Computed properties of Li2TaNbN2Cl2 (P3m1)

This crystal was derived from LiNbNCl (P-6m2; itself made from NaNbO2 by substitution) by making a 2 + 2 superlattice of Nb and Ta (0001) planes (on the ordered crystal's own axes).

Method
The geometry is from PBEsol (420 eV cutoff) under symmetry constraints. Values from the machine-learned potential PET-MAD-S 1.6 follow a separate relaxation.

Computing times, on virtual CPUs of a shared Intel Xeon (Granite Rapids) server
Method | k-points | One run
PBEsol | 11×11×1 | 76 s on 1 CPU
PET-MAD-S 1.6 | n/a | under 1 s on 1 CPU
One run is the wall time to compute the 16-atom cell from scratch, at fixed geometry with those k-points, plus any analysis of its bands, orbitals and charges, which differs between methods.

The density of states is a broadened average over interpolated bands, and can be 20% or more from the value at the Fermi level itself. The k-mesh alone can make changes of about 3% in the density of states, so its trend here is hardly resolved.

Structure
The crystal is trigonal (P3m1). Its primitive cell in extended XYZ format, in Å:
16
Lattice="3.0494 0 0 -1.5247 2.6408 0 0 0 26.3507" pbc="T T T"
Li 1.525 0.88 8.738
Li 1.525 0.88 22.049
Li 1.525 0.88 4.294
Li 1.525 0.88 17.624
N 0 1.761 7.792
N 0 1.761 21.087
N 0 1.761 5.265
N 0 1.761 18.561
Cl 0 0 1.843
Cl 0 0 15.009
Cl 0 0 11.322
Cl 0 0 24.521
Ta 0 0 6.523
Ta 0 1.761 13.168
Nb 0 0 19.829
Nb 0 1.761 0.004

Properties
Formation energy (eV/atom): PBEsol gives −0.946, PET-MAD-S 1.6 gives −1.027
Volume per atom (Å³): PBEsol gives 13.26, PET-MAD-S 1.6 gives 13.25
Bulk modulus (GPa): PET-MAD-S 1.6 gives 69
Density of states within 0.4 eV of E_F (states/eV per atom): PBEsol gives 0.41

It has no band gap in PBEsol, and the states at the Fermi level are mainly Nb d and Ta d.

Stability
At 0 K, PET-MAD-S 1.6 finds no imaginary vibration in a supercell of 64 atoms.